Tetragonal LaGeAs from first principles

This crystal was modelled from LaGeSi (I-4m2; itself made from SmSi2 by substitution) by replacing Si by As.

How was it computed?
The geometry is from PBE (VASP, 500 eV cutoff) under symmetry constraints. Values from the machine-learned potential MACE-MPA-0 and LDA (our DFT code) follow a separate relaxation.

Computing times, on virtual CPUs of a shared Intel Xeon (Granite Rapids) server
Method | k-points | One run
PBE (VASP) | 9×9×9 | not given
LDA (our DFT code) | 9×9×9 | 45 s on 1 CPU
r2SCAN+SOC (our DFT code) | 9×9×9 | 8.6 min on 2 CPUs
MACE-MPA-0 | n/a | under 1 s on 1 CPU
One run is the wall time to compute the 6-atom cell from scratch, at fixed geometry with those k-points, plus any analysis of its bands, orbitals and charges, which differs between methods.

The density of states is a broadened average over interpolated bands, and can be 20% or more from the value at the Fermi level itself.

Where are the atoms?
data_LaGeAs
_symmetry_space_group_name_H-M 'I-4m2'
_symmetry_Int_Tables_number 119
_cell_length_a 4.216
_cell_length_b 4.216
_cell_length_c 16.707
_cell_angle_alpha 90
_cell_angle_beta 90
_cell_angle_gamma 90
loop_
_atom_site_label
_atom_site_fract_x
_atom_site_fract_y
_atom_site_fract_z
As1 0 0 0.0858
Ge1 0.5 0 0.1721
La1 0 0 0.5
La2 0 0.5 0.25

What is known of its stability?
At 0 K, MACE-MPA-0 finds almost no stiffness against one strain.

What does the calculation predict?
Method | Formation energy (eV/atom) | Volume per atom (Å³) | Density of states at E_F (states/eV per atom)
PBE | −0.785 | 24.75 | 0.49
MACE-MPA-0 | −0.807 | 24.30 | n/a
LDA | −0.819 | 23.02 | 0.49

It has no band gap in PBE.